Relaxed structures: In2GaPSb2

A uniaxial stress strained In2GaPSb2 along [001]. Positive strain is tensile. Indices refer to the conventional cell of the ordered crystal (I-4m2). The atoms and the rest of the lattice relaxed, so that the only stress is the imposed one.

In2GaPSb2 (I-4m2), relaxed in optB86b-vdW (VASP):
{"group": "I-4m2", "cell": {"a": 4.399, "c": 18.673}, "sites": [["Ga", "2b", 0, 0, 0.5], ["In", "4e", 0, 0, 0.1744], ["P", "2d", 0, 0.5, 0.75], ["Sb", "4f", 0, 0.5, 0.0811]]}

In2GaPSb2 (I-4m2), relaxed in revTPSS (VASP):
{"group": "I-4m2", "cell": {"a": 4.382, "c": 18.601}, "sites": [["Ga", "2b", 0, 0, 0.5], ["In", "4e", 0, 0, 0.174], ["P", "2d", 0, 0.5, 0.75], ["Sb", "4f", 0, 0.5, 0.0806]]}

In2GaPSb2 (I-4m2), -2% uniaxial strain along [001], relaxed in r2SCAN (our DFT code):
{"group": "I-4m2", "cell": {"a": 4.411, "c": 18.247}, "sites": [["Ga", "2b", 0, 0, 0.5], ["In", "4e", 0, 0, 0.1744], ["P", "2d", 0, 0.5, 0.75], ["Sb", "4f", 0, 0.5, 0.081]]}

In2GaPSb2 (I-4m2), -2% uniaxial strain along [001], relaxed in PBEsol (our DFT code):
{"group": "I-4m2", "cell": {"a": 4.392, "c": 18.148}, "sites": [["Ga", "2b", 0, 0, 0.5], ["In", "4e", 0, 0, 0.1746], ["P", "2d", 0, 0.5, 0.75], ["Sb", "4f", 0, 0.5, 0.0811]]}

In2GaPSb2 (I-4m2), -2% uniaxial strain along [001], relaxed in revTPSS (VASP):
{"group": "I-4m2", "cell": {"a": 4.413, "c": 18.23}, "sites": [["Ga", "2b", 0, 0, 0.5], ["In", "4e", 0, 0, 0.1742], ["P", "2d", 0, 0.5, 0.75], ["Sb", "4f", 0, 0.5, 0.0807]]}

In2GaPSb2 (I-4m2), -1% uniaxial strain along [001], relaxed in r2SCAN (our DFT code):
{"group": "I-4m2", "cell": {"a": 4.395, "c": 18.433}, "sites": [["Ga", "2b", 0, 0, 0.5], ["In", "4e", 0, 0, 0.1743], ["P", "2d", 0, 0.5, 0.75], ["Sb", "4f", 0, 0.5, 0.0809]]}

In2GaPSb2 (I-4m2), -1% uniaxial strain along [001], relaxed in PBEsol (our DFT code):
{"group": "I-4m2", "cell": {"a": 4.377, "c": 18.333}, "sites": [["Ga", "2b", 0, 0, 0.5], ["In", "4e", 0, 0, 0.1745], ["P", "2d", 0, 0.5, 0.75], ["Sb", "4f", 0, 0.5, 0.0811]]}

In2GaPSb2 (I-4m2), -1% uniaxial strain along [001], relaxed in revTPSS (VASP):
{"group": "I-4m2", "cell": {"a": 4.397, "c": 18.416}, "sites": [["Ga", "2b", 0, 0, 0.5], ["In", "4e", 0, 0, 0.1741], ["P", "2d", 0, 0.5, 0.75], ["Sb", "4f", 0, 0.5, 0.0807]]}

In2GaPSb2 (I-4m2), +1% uniaxial strain along [001], relaxed in r2SCAN (our DFT code):
{"group": "I-4m2", "cell": {"a": 4.367, "c": 18.806}, "sites": [["Ga", "2b", 0, 0, 0.5], ["In", "4e", 0, 0, 0.1741], ["P", "2d", 0, 0.5, 0.75], ["Sb", "4f", 0, 0.5, 0.0809]]}

In2GaPSb2 (I-4m2), +1% uniaxial strain along [001], relaxed in PBEsol (our DFT code):
{"group": "I-4m2", "cell": {"a": 4.347, "c": 18.704}, "sites": [["Ga", "2b", 0, 0, 0.5], ["In", "4e", 0, 0, 0.1743], ["P", "2d", 0, 0.5, 0.75], ["Sb", "4f", 0, 0.5, 0.081]]}

In2GaPSb2 (I-4m2), +1% uniaxial strain along [001], relaxed in revTPSS (VASP):
{"group": "I-4m2", "cell": {"a": 4.367, "c": 18.788}, "sites": [["Ga", "2b", 0, 0, 0.5], ["In", "4e", 0, 0, 0.1739], ["P", "2d", 0, 0.5, 0.75], ["Sb", "4f", 0, 0.5, 0.0806]]}

In2GaPSb2 (I-4m2), +2% uniaxial strain along [001], relaxed in r2SCAN (our DFT code):
{"group": "I-4m2", "cell": {"a": 4.353, "c": 18.992}, "sites": [["Ga", "2b", 0, 0, 0.5], ["In", "4e", 0, 0, 0.1741], ["P", "2d", 0, 0.5, 0.75], ["Sb", "4f", 0, 0.5, 0.0808]]}

In2GaPSb2 (I-4m2), +2% uniaxial strain along [001], relaxed in PBEsol (our DFT code):
{"group": "I-4m2", "cell": {"a": 4.333, "c": 18.889}, "sites": [["Ga", "2b", 0, 0, 0.5], ["In", "4e", 0, 0, 0.1742], ["P", "2d", 0, 0.5, 0.75], ["Sb", "4f", 0, 0.5, 0.081]]}

In2GaPSb2 (I-4m2), +2% uniaxial strain along [001], relaxed in optB86b-vdW (VASP):
{"group": "I-4m2", "cell": {"a": 4.37, "c": 19.045}, "sites": [["Ga", "2b", 0, 0, 0.5], ["In", "4e", 0, 0, 0.1742], ["P", "2d", 0, 0.5, 0.75], ["Sb", "4f", 0, 0.5, 0.081]]}

In2GaPSb2 (I-4m2), +2% uniaxial strain along [001], relaxed in revTPSS (VASP):
{"group": "I-4m2", "cell": {"a": 4.353, "c": 18.974}, "sites": [["Ga", "2b", 0, 0, 0.5], ["In", "4e", 0, 0, 0.1738], ["P", "2d", 0, 0.5, 0.75], ["Sb", "4f", 0, 0.5, 0.0805]]}

In2GaPSb2 (I-4m2), +2% uniaxial strain along [001], other dimensions held, relaxed in r2SCAN (our DFT code):
{"group": "I-4m2", "cell": {"a": 4.381, "c": 18.992}, "sites": [["Ga", "2b", 0, 0, 0.5], ["In", "4e", 0, 0, 0.1741], ["P", "2d", 0, 0.5, 0.75], ["Sb", "4f", 0, 0.5, 0.0809]]}

In2GaPSb2 (I-4m2), +2% uniaxial strain along [001], other dimensions held, relaxed in PBEsol (our DFT code):
{"group": "I-4m2", "cell": {"a": 4.362, "c": 18.889}, "sites": [["Ga", "2b", 0, 0, 0.5], ["In", "4e", 0, 0, 0.1743], ["P", "2d", 0, 0.5, 0.75], ["Sb", "4f", 0, 0.5, 0.081]]}

In2GaPSb2 (I-4m2), +2% uniaxial strain along [001], other dimensions held, relaxed in revTPSS (VASP):
{"group": "I-4m2", "cell": {"a": 4.382, "c": 18.974}, "sites": [["Ga", "2b", 0, 0, 0.5], ["In", "4e", 0, 0, 0.1738], ["P", "2d", 0, 0.5, 0.75], ["Sb", "4f", 0, 0.5, 0.0806]]}
